Relaxed structures: SiGe

Films of SiGe with (110) faces were cut to different thicknesses. Hydrogen caps every broken bond. The in-plane lattice was held at the bulk's, and all atoms relaxed.

The (110) surface of SiGe (F-43m), 5.9 Å film, hydrogen-capped, relaxed in r2SCAN (VASP):
10
Lattice="5.5441 0 0 0 3.9202 0 0 0 19.4769" pbc="T T F"
H 0.505 0 6.555
H 3.616 1.96 6.588
Ge 1.397 0 7.81
Si 2.754 1.96 7.805
Si 5.534 0 9.738
Ge 4.154 1.96 9.738
Ge 1.397 0 11.667
Si 2.754 1.96 11.672
H 0.505 0 12.922
H 3.616 1.96 12.889

The (110) surface of SiGe (F-43m), 5.9 Å film, hydrogen-capped, relaxed in WC (GPAW):
10
Lattice="5.5555 0 0 0 3.9283 0 0 0 19.4769" pbc="T T F"
H 0.494 0 6.534
H 3.631 1.964 6.574
Ge 1.4 0 7.805
Si 2.761 1.964 7.801
Si 5.548 0 9.738
Ge 4.164 1.964 9.738
Ge 1.4 0 11.672
Si 2.761 1.964 11.676
H 0.494 0 12.943
H 3.631 1.964 12.903

The (110) surface of SiGe (F-43m), 7.9 Å film, hydrogen-capped, relaxed in r2SCAN (VASP):
12
Lattice="5.5441 0 0 0 3.9202 0 0 0 21.4417" pbc="T T F"
H 0.505 0 6.56
H 3.615 1.96 6.589
Ge 1.398 0 7.813
Si 2.755 1.96 7.806
Si 5.538 0 9.745
Ge 4.155 1.96 9.743
Ge 1.383 0 11.698
Si 2.766 1.96 11.696
Si 5.527 0 13.635
Ge 4.17 1.96 13.629
H 0.843 0 14.853
H 3.277 1.96 14.882

The (110) surface of SiGe (F-43m), 7.9 Å film, hydrogen-capped, relaxed in WC (GPAW):
12
Lattice="5.5555 0 0 0 3.9283 0 0 0 21.4417" pbc="T T F"
H 0.495 0 6.536
H 3.63 1.964 6.573
Ge 1.402 0 7.808
Si 2.761 1.964 7.802
Si 5.551 0 9.744
Ge 4.165 1.964 9.743
Ge 1.387 0 11.699
Si 2.773 1.964 11.697
Si 5.539 0 13.64
Ge 4.179 1.964 13.634
H 0.852 0 14.868
H 3.272 1.964 14.905

The (110) surface of SiGe (F-43m), 9.8 Å film, hydrogen-capped, relaxed in r2SCAN (VASP):
14
Lattice="5.5441 0 0 0 3.9202 0 0 0 23.4064" pbc="T T F"
H 0.506 0 6.561
H 3.616 1.96 6.592
Ge 1.399 0 7.815
Si 2.755 1.96 7.81
Si 5.539 0 9.748
Ge 4.155 1.96 9.747
Ge 1.382 0 11.703
Si 2.769 1.96 11.703
Si 5.539 0 13.659
Ge 4.155 1.96 13.659
Ge 1.399 0 15.591
Si 2.755 1.96 15.597
H 0.506 0 16.846
H 3.616 1.96 16.814

The (110) surface of SiGe (F-43m), 9.8 Å film, hydrogen-capped, relaxed in WC (GPAW):
14
Lattice="5.5555 0 0 0 3.9283 0 0 0 23.4064" pbc="T T F"
H 0.496 0 6.536
H 3.631 1.964 6.575
Ge 1.402 0 7.808
Si 2.761 1.964 7.804
Si 5.551 0 9.745
Ge 4.165 1.964 9.745
Ge 1.387 0 11.703
Si 2.775 1.964 11.703
Si 5.551 0 13.661
Ge 4.165 1.964 13.661
Ge 1.402 0 15.598
Si 2.761 1.964 15.603
H 3.631 1.964 16.832
H 0.496 0 16.871

The (110) surface of SiGe (F-43m), 11.8 Å film, hydrogen-capped, relaxed in r2SCAN (VASP):
16
Lattice="5.5441 0 0 0 3.9202 0 0 0 25.3711" pbc="T T F"
H 0.506 0 6.563
H 3.616 1.96 6.593
Ge 1.399 0 7.816
Si 2.755 1.96 7.81
Si 5.539 0 9.75
Ge 4.156 1.96 9.748
Ge 1.383 0 11.706
Si 2.77 1.96 11.705
Si 5.542 0 13.666
Ge 4.155 1.96 13.665
Ge 1.384 0 15.623
Si 2.767 1.96 15.621
Si 5.527 0 17.561
Ge 4.171 1.96 17.555
H 0.844 0 18.779
H 3.278 1.96 18.809

The (110) surface of SiGe (F-43m), 11.8 Å film, hydrogen-capped, relaxed in WC (GPAW):
16
Lattice="5.5555 0 0 0 3.9283 0 0 0 25.3711" pbc="T T F"
H 0.496 0 6.537
H 3.63 1.964 6.574
Ge 1.402 0 7.809
Si 2.762 1.964 7.804
Si 5.552 0 9.746
Ge 4.165 1.964 9.746
Ge 1.387 0 11.706
Si 2.776 1.964 11.704
Si 5.554 0 13.667
Ge 4.165 1.964 13.666
Ge 1.387 0 15.626
Si 2.774 1.964 15.625
Si 5.54 0 17.568
Ge 4.18 1.964 17.562
H 0.853 0 18.797
H 3.274 1.964 18.834
